Relaxed structures: ZnSiO3

In ZnSiO3, one Si atom in 8 was replaced by B, Ga or Sb. All runs used one cell of 40 atoms, in which the atoms and the lattice relaxed.

B substituting for Si in ZnSiO3 (R32), 1 in 8, spin-polarized, relaxed in PBE (VASP):
{"group": "R3", "cell": {"a": 9.875, "c": 13.273}, "sites": [["B", "3a", 0, 0, 0.1719], ["O", "9b", 0.0104, 0.8611, 0.1721], ["O", "9b", 0.0106, 0.1475, 0.977], ["O", "9b", 0.0203, 0.3464, 0.1607], ["O", "9b", 0.0358, 0.6951, 0.3283], ["O", "9b", 0.0362, 0.1961, 0.3335], ["O", "9b", 0.1468, 0.669, 0.1607], ["O", "9b", 0.1555, 0.4647, 0.3295], ["O", "9b", 0.1659, 0.1498, 0.8206], ["Si", "3a", 0, 0, 0.9028], ["Si", "9b", 0.0015, 0.4999, 0.0968], ["Si", "9b", 0.1703, 0.3447, 0.2331], ["Zn", "3a", 0, 0, 0.4134], ["Zn", "3a", 0, 0, 0.6895], ["Zn", "9b", 0.1709, 0.8245, 0.9427], ["Zn", "9b", 0.1786, 0.3616, 0.7191]]}

Ga substituting for Si in ZnSiO3 (R32), 1 in 8, spin-polarized, relaxed in PBE (VASP):
{"group": "R3", "cell": {"a": 9.98, "c": 13.012}, "sites": [["Ga", "3a", 0, 0, 0.1108], ["O", "9b", 0.0046, 0.8256, 0.5018], ["O", "9b", 0.0067, 0.142, 0.9917], ["O", "9b", 0.0095, 0.8259, 0.1707], ["O", "9b", 0.0195, 0.3472, 0.1637], ["O", "9b", 0.035, 0.1988, 0.3322], ["O", "9b", 0.036, 0.6985, 0.3366], ["O", "9b", 0.1632, 0.4665, 0.3327], ["O", "9b", 0.168, 0.1482, 0.8314], ["Si", "3a", 0, 0, 0.9001], ["Si", "9b", 0.0002, 0.4986, 0.1015], ["Si", "9b", 0.1672, 0.8279, 0.233], ["Zn", "3a", 0, 0, 0.3928], ["Zn", "3a", 0, 0, 0.6197], ["Zn", "9b", 0.1666, 0.8273, 0.9442], ["Zn", "9b", 0.1689, 0.3403, 0.7196]]}

Sb substituting for Si in ZnSiO3 (R32), 1 in 8, spin-polarized, relaxed in PBE (VASP):
{"group": "R3", "cell": {"a": 10.094, "c": 13.023}, "sites": [["O", "9b", 0.0048, 0.1414, 0.9929], ["O", "9b", 0.0077, 0.8307, 0.5023], ["O", "9b", 0.0086, 0.8064, 0.1686], ["O", "9b", 0.0232, 0.3498, 0.1623], ["O", "9b", 0.0362, 0.1989, 0.328], ["O", "9b", 0.0387, 0.7, 0.338], ["O", "9b", 0.1644, 0.4669, 0.3327], ["O", "9b", 0.1678, 0.145, 0.8319], ["Sb", "3a", 0, 0, 0.1152], ["Si", "3a", 0, 0, 0.8946], ["Si", "9b", 0.0011, 0.4983, 0.1021], ["Si", "9b", 0.1704, 0.8247, 0.2339], ["Zn", "3a", 0, 0, 0.3916], ["Zn", "3a", 0, 0, 0.6194], ["Zn", "9b", 0.0009, 0.4998, 0.3837], ["Zn", "9b", 0.1652, 0.8255, 0.9501]]}
